Relaxed structures: Cs2Te

In Cs2Te, every Cs atom was replaced by K or Rb. Each began in the structure of Cs2Te, and the atoms and the lattice relaxed within its symmetry.

K2Te (Pnma), relaxed in PBEsol (VASP):
{"group": "Pnma", "cell": {"a": 8.636, "b": 5.277, "c": 10.462}, "sites": [["K", "4c", 0.0287, 0.25, 0.6739], ["K", "4c", 0.1485, 0.25, 0.0702], ["Te", "4c", 0.2497, 0.25, 0.3828]]}

Rb2Te (Pnma), relaxed in PBEsol (VASP):
{"group": "Pnma", "cell": {"a": 8.965, "b": 5.492, "c": 10.917}, "sites": [["Rb", "4c", 0.0293, 0.25, 0.6738], ["Rb", "4c", 0.1482, 0.25, 0.0707], ["Te", "4c", 0.2484, 0.25, 0.3832]]}

Rb2Te (Pnma), held on the lattice of Cs2Te, relaxed in PBEsol (VASP):
{"group": "Pnma", "cell": {"a": 9.277, "b": 5.723, "c": 11.398}, "sites": [["Rb", "4c", 0.0144, 0.25, 0.6616], ["Rb", "4c", 0.1443, 0.25, 0.0771], ["Te", "4c", 0.2477, 0.25, 0.3916]]}
